Computed properties of GaVS4 (Pnc2)

This crystal was built from GaVO4 (Pnc2) by replacing O by S.

How was it computed?
We optimised the atoms and lattice with plane-wave PBEsol, keeping the symmetry. For comparison we relaxed it with the machine-learned potential PET-OMAD-S and r2SCAN.

Computing times, on virtual CPUs of a shared AMD EPYC server
Method | k-points | One run
PBEsol | 6×6×5 | 58 s on 1 CPU
r2SCAN | 6×6×5 | 54 s on 1 CPU
HSE06 | 6×6×5 | 77 s on 6 CPUs
PET-OMAD-S | n/a | under 1 s on 1 CPU
PBEsol+DMFT (w2dynamics) | 8×6×6 | not given
One run is the wall time to compute the 12-atom cell from scratch, at fixed geometry with those k-points, plus any analysis of its bands, orbitals and charges, which differs between methods. DMFT's k-points and times are for primitive cells, which can have fewer atoms, and one run covers its bands and all the iterations of its loop.

The formation energy's elemental references include the S8 molecule. The density of states is a broadened average over interpolated bands, and can be 20% or more from the value at the Fermi level itself. A review of the runs doubts the band gap from HSE06, as this method may have relaxed the cell to another structure than the given one.

Where are the atoms?
The crystal is orthorhombic (Pnc2). Its primitive cell in POSCAR format:
GaVS4
1.0
6.0209 0 0
0 5.0478 0
0 0 6.789
S V Ga
8 2 2
Direct
0.1978 0.262 0.2709
0.8022 0.738 0.2709
0.8022 0.762 0.7709
0.1978 0.238 0.7709
0.3346 0.7653 0.5599
0.6654 0.2347 0.5599
0.6654 0.2653 0.0599
0.3346 0.7347 0.0599
0.5 0 0.3007
0.5 0.5 0.8007
0 0 0.0272
0 0.5 0.5272

What does the calculation predict?
Formation energy (eV/atom): PBEsol gives −0.582, r2SCAN gives −0.631
Volume per atom (Å³): PBEsol gives 17.19, PET-OMAD-S gives 17.10, r2SCAN gives 17.87
Bulk modulus (GPa): PBEsol gives 89, PET-OMAD-S gives 75
Density of states within 0.4 eV of E_F (states/eV per atom): PBEsol gives 0.45, r2SCAN gives 0.39
Shear modulus (GPa): PBEsol gives 40, PET-OMAD-S gives 37

It has no band gap in PBEsol, and the states at the Fermi level are mainly V d and S p. Dynamical mean-field theory (PBEsol+DMFT in w2dynamics; U = 5.8 eV and J = 0.64 eV on V d; a static U of 3 eV on S p) describes the paramagnet at 600 K. Such results depend on U and J, and some true Mott insulators stay metals. The paramagnet is a Fermi liquid. It has a mass enhancement of 1.2 and no large unscreened d moment.

What is known of its stability?
At 0 K, PBEsol finds no imaginary vibration at the zone centre, though r2SCAN finds it unstable, with imaginary vibration at the zone centre (down to 80i cm⁻¹).